LaY2LuO6 (Cm)

This crystal was modelled from La3LuO6 (Cm; itself made from La2O3 by substitution) by replacing 66.7% of the La by Y in an ordered pattern.

How was it computed?
Structure relaxed by PBE in the program VASP. Relaxed separately: the machine-learned potential MACE-MPA-0.

Computing times, on virtual CPUs of a shared server
Method | k-points | One run
PBE (VASP) | 7×5×7 | 3.8 min on 4 CPUs
MACE-MPA-0 | n/a | under 1 s on 1 CPU
One run is the wall time to compute the 10-atom cell from scratch, at fixed geometry with those k-points, plus any analysis of its bands, orbitals and charges, which differs between methods.

PBE (VASP): With the Lu_3 pseudopotential, Lu's bonds to O and F come out up to about 1% shorter than in all-electron runs with the same functional, and volumes up to 4% smaller.

Where are the atoms?
The crystal is monoclinic, Cm (No. 8), with a = 13.435 Å, b = 3.631 Å, c = 6.590 Å, β = 117.4°. Its sites are O 2a (0.3504, 0, 0.688), 2a (0.6862, 0, 0.366), 2a (0.0059, 0, 0.051), 2a (0.8187, 0, 0.146), 2a (0.1765, 0, 0.825), 2a (0.4926, 0, 0.463); Y 2a (0.1166, 0, 0.451), 2a (0.8703, 0, 0.517); La 2a (0.6136, 0, 0.960); Lu 2a (0.3692, 0, 0.034). La has 6 O at 2.34 to 2.56 Å; Lu has 7 O at 2.17 to 2.55 Å.

What is known of its stability?
At 0 K, MACE-MPA-0 finds it unstable, with imaginary vibration in a supercell of 40 atoms (down to 65i cm⁻¹). Its PBE energy of mixing from La3LuO6 and Y3LuO6 in the Cm structure is +11 meV/atom.

What does the calculation predict?
Property | PBE | MACE-MPA-0
Band gap (eV) | 3.95 | n/a
Formation energy (eV/atom) | −3.515 | −3.637
Volume per atom (Å³) | 14.26 | 14.35
Bulk modulus (GPa) | n/a | 101
Harmonic-mean electron mass (m_e) | 1.380 | n/a

In PBE the gap is indirect; the valence edge is mainly O p.